Sr4HgCdGe2 (R-3m)

The starting structure is that of Li2CdSn (Fm-3m), with Sn replaced by Ge and Li replaced by Sr and half of the Cd replaced by Hg in one ordered arrangement.

Method
The geometry is from PBEsol (VASP, 500 eV cutoff) under symmetry constraints. Values from the machine-learned potential PET-MAD-S 1.6 follow a separate relaxation.

Computing times, on virtual CPUs of a shared server
Method | k-points | One run
PBEsol (VASP) | 5×5×5 | 4.7 min on 1 CPU
PET-MAD-S 1.6 | n/a | under 1 s on 1 CPU
One run is the wall time to compute the 8-atom cell from scratch, at fixed geometry with those k-points, plus any analysis of its bands, orbitals and charges, which differs between methods.

Properties
Method | Formation energy (eV/atom) | Volume per atom (Å³) | Bulk modulus (GPa)
PBEsol | −0.534 | 28.79 | n/a
PET-MAD-S 1.6 | −0.576 | 30.09 | 34

It has no band gap in PBEsol.

Stability
At 0 K, PET-MAD-S 1.6 finds a vibration that is very soft or unstable.

Structure
The crystal is trigonal (R-3m). Its primitive cell in POSCAR format:
Sr4HgCdGe2
1.0
-5.4605 0 0
2.7302 -4.7289 0
2.7302 1.5763 8.9199
Ge Sr Cd Hg
2 4 1 1
Direct
0.5018 0.7509 0.2526
0.4982 0.2491 0.7474
0.2485 0.1242 0.3727
0.7483 0.3741 0.1224
0.2517 0.6259 0.8776
0.7515 0.8758 0.6273
0 0.5 0.5
0 0 0